Relaxed structures: Pd5Sn

In Pd5Sn, a fraction x of the Pd atoms was replaced by Ag. Every composition used one cell of 6 atoms with 5 of these sites, and the atoms and the lattice relaxed.

Pd5Sn (R32), relaxed in PBEsol (our DFT code):
{"group": "R32", "cell": {"a": 4.802, "c": 13.779}, "sites": [["Pd", "6c", 0, 0, 0.1661], ["Pd", "9d", 0, 0.6681, 0], ["Sn", "3b", 0, 0, 0.5]]}

Pd5Sn (R32), relaxed in TM (VASP):
{"group": "R32", "cell": {"a": 4.817, "c": 13.798}, "sites": [["Pd", "6c", 0, 0, 0.1661], ["Pd", "9d", 0, 0.6679, 0], ["Sn", "3b", 0, 0, 0.5]]}

Pd5Sn (R32), relaxed in r2SCAN+SOC (our DFT code):
{"group": "R32", "cell": {"a": 4.836, "c": 13.886}, "sites": [["Pd", "6c", 0, 0, 0.1658], ["Pd", "9d", 0, 0.6674, 0], ["Sn", "3b", 0, 0, 0.5]]}

Pd5Sn (R32), relaxed in HSE06 (our DFT code):
{"group": "R32", "cell": {"a": 4.838, "c": 13.869}, "sites": [["Pd", "6c", 0, 0, 0.1654], ["Pd", "9d", 0, 0.6661, 0], ["Sn", "3b", 0, 0, 0.5]]}

Pd5Sn (R32), relaxed in HISS+SOC (our DFT code):
{"group": "R32", "cell": {"a": 4.832, "c": 13.839}, "sites": [["Pd", "6c", 0, 0, 0.1653], ["Pd", "9d", 0, 0.6655, 0], ["Sn", "3b", 0, 0, 0.5]]}

Pd5Sn (R32), relaxed in rev-vdW-DF2 (CP2K):
{"group": "R32", "cell": {"a": 4.884, "c": 14.041}, "sites": [["Pd", "6c", 0, 0, 0.1664], ["Pd", "9d", 0, 0.6693, 0], ["Sn", "3b", 0, 0, 0.5]]}

AgPd4Sn (R3), relaxed in PBEsol (our DFT code):
{"group": "R3", "cell": {"a": 4.873, "c": 13.703}, "sites": [["Ag", "3a", 0, 0, 0.1661], ["Pd", "3a", 0, 0, 0.8347], ["Pd", "9b", 0.0009, 0.6692, 0.6667], ["Sn", "3a", 0, 0, 0.4992]]}

Ag3Pd2Sn (C2), relaxed in PBEsol (our DFT code):
{"group": "C2", "cell": {"a": 8.667, "b": 5.04, "c": 5.504, "beta": 124.23}, "sites": [["Ag", "2a", 0, 0.3268, 0], ["Ag", "4c", 0.165, 0.0022, 0.4987], ["Pd", "4c", 0.1695, 0.8291, 0.0046], ["Sn", "2b", 0, 0.5106, 0.5]]}

Ag3Pd2Sn (C2), relaxed in TM (VASP):
{"group": "C2", "cell": {"a": 8.657, "b": 5.046, "c": 5.516, "beta": 123.98}, "sites": [["Ag", "2a", 0, 0.3261, 0], ["Ag", "4c", 0.1653, 0.003, 0.4988], ["Pd", "4c", 0.1693, 0.8278, 0.004], ["Sn", "2b", 0, 0.5122, 0.5]]}

Ag3Pd2Sn (C2), relaxed in r2SCAN+SOC (our DFT code):
{"group": "C2", "cell": {"a": 8.756, "b": 5.104, "c": 5.57, "beta": 124.66}, "sites": [["Ag", "2a", 0, 0.3263, 0], ["Ag", "4c", 0.1647, 0.0031, 0.4981], ["Pd", "4c", 0.1706, 0.8276, 0.0054], ["Sn", "2b", 0, 0.5125, 0.5]]}

Ag3Pd2Sn (C2), relaxed in HSE06 (our DFT code):
{"group": "C2", "cell": {"a": 8.742, "b": 5.137, "c": 5.612, "beta": 124.92}, "sites": [["Ag", "2a", 0, 0.3257, 0], ["Ag", "4c", 0.1646, 0.0044, 0.4974], ["Pd", "4c", 0.1724, 0.8248, 0.0065], ["Sn", "2b", 0, 0.516, 0.5]]}

Ag3Pd2Sn (C2), relaxed in HISS+SOC (our DFT code):
{"group": "C2", "cell": {"a": 8.732, "b": 5.128, "c": 5.612, "beta": 125.03}, "sites": [["Ag", "2a", 0, 0.3262, 0], ["Ag", "4c", 0.1646, 0.0047, 0.4971], ["Pd", "4c", 0.1729, 0.8242, 0.0063], ["Sn", "2b", 0, 0.5161, 0.5]]}

Ag3Pd2Sn (C2), relaxed in rev-vdW-DF2 (CP2K):
{"group": "C2", "cell": {"a": 8.82, "b": 5.149, "c": 5.616, "beta": 124.23}, "sites": [["Ag", "2a", 0, 0.3232, 0], ["Ag", "4c", 0.1657, 0.0032, 0.501], ["Pd", "4c", 0.1682, 0.8293, 0.0047], ["Sn", "2b", 0, 0.5117, 0.5]]}

Ag4PdSn (C2), relaxed in PBEsol (our DFT code):
{"group": "C2", "cell": {"a": 8.77, "b": 5.016, "c": 5.38, "beta": 120.14}, "sites": [["Ag", "4c", 0.1639, 0.8392, 0.9936], ["Ag", "4c", 0.1682, 0.9968, 0.4982], ["Pd", "2a", 0, 0.343, 0], ["Sn", "2b", 0, 0.4848, 0.5]]}

Ag5Sn (R32), relaxed in r2SCAN+SOC (our DFT code):
{"group": "R32", "cell": {"a": 5.115, "c": 14.461}, "sites": [["Ag", "6c", 0, 0, 0.1666], ["Ag", "9d", 0, 0.6688, 0], ["Sn", "3b", 0, 0, 0.5]]}

Ag5Sn (R32), relaxed in HSE06 (our DFT code):
{"group": "R32", "cell": {"a": 5.155, "c": 14.543}, "sites": [["Ag", "6c", 0, 0, 0.1657], ["Ag", "9d", 0, 0.6683, 0], ["Sn", "3b", 0, 0, 0.5]]}

Ag5Sn (R32), relaxed in HISS+SOC (our DFT code):
{"group": "R32", "cell": {"a": 5.148, "c": 14.501}, "sites": [["Ag", "6c", 0, 0, 0.1648], ["Ag", "9d", 0, 0.6672, 0], ["Sn", "3b", 0, 0, 0.5]]}

Ag5Sn (R32), relaxed in rev-vdW-DF2 (CP2K):
{"group": "R32", "cell": {"a": 5.168, "c": 14.583}, "sites": [["Ag", "6c", 0, 0, 0.1679], ["Ag", "9d", 0, 0.6718, 0], ["Sn", "3b", 0, 0, 0.5]]}
